Computed properties of PtGeSi (I-4m2)

PtGeSi was derived from PtPdSi (I-4m2; itself made from Pt2Si by substitution) by replacing Pd by Ge.

The geometry is from PBEsol (our DFT code, 420 eV cutoff) under symmetry constraints. Values from r2SCAN (our DFT code) follow a separate relaxation.

Computing times, on virtual CPUs of a shared Intel Xeon (Granite Rapids) server
Method | k-points | One run
PBEsol (our DFT code) | 13×13×13 | 52 s on 1 CPU
r2SCAN (our DFT code) | 13×13×13 | 76 s on 1 CPU
One run is the wall time to compute the 3-atom cell from scratch, at fixed geometry with those k-points, plus any analysis of its bands, orbitals and charges, which differs between methods.

The cell's proportions changed by 27% as it relaxed. A machine-learned potential finds that this structure, once disturbed, distorts and gains at least 243 meV per atom. The plasma energy is the unscreened one, from the bands' slopes on the Fermi surface, which was sampled on a fine grid of its own, and not on the k-mesh. It is not the plasmon's energy, which is shifted by transitions between bands. Among metals that have been measured, Drude fits to optical data mostly come within 10% of such values for simple and noble metals. They are up to about 40% lower for transition metals and their compounds, and lower still for strongly correlated ones. The mean over directions is a root mean square. Spin-orbit coupling can matter with Pt: in tests on metals with 5d elements, it lowered the plasma energy by 5% typically and 17% at most. The product ρλ of resistivity and mean free path follows from the Fermi surface alone, which was sampled on a fine grid of its own, and not on the k-mesh. It assumes one mean free path λ for all electrons, and gives neither ρ nor λ by itself. The smaller it is, the less resistivity a thin film's or wire's surfaces add. As a guide to real films it is rough: among metals that have been measured, fits to resistivity against thickness match it for some, and are larger for most, at times tenfold. The mean over directions is a harmonic one, and can be far from the value in any one direction: here the values in the basal plane and along c differ by a factor of up to 1.5. Spin-orbit coupling can matter with Pt: in tests on W and Pt, it raised ρλ by 10 to 25%.

The crystal is tetragonal (I-4m2). Its primitive cell in extended XYZ format, in Å:
3
Lattice="-1.925 1.925 3.3809 1.925 -1.925 3.3809 1.925 1.925 -3.3809" pbc="T T T"
Si 0 0 0
Ge 0 1.925 1.69
Pt 1.925 0 1.69

At 0 K, PBEsol finds it unstable against strain, though local-orbital PBE in the program CP2K finds no imaginary vibration at the zone centre.

Property | PBEsol | r2SCAN
Formation energy (eV/atom) | −0.078 | 0.020
Volume per atom (Å³) | 16.70 | 16.82
Drude plasma energy (mean over directions), in eV | 6.78 | 6.87
Resistivity times mean free path, ρλ (mean over directions), in 10⁻¹⁶ Ω m² | 9.23 | 9.27

It has no band gap in PBEsol. The machine-learned potential PET-OMat-S has no result, as it relaxes the crystal to another structure.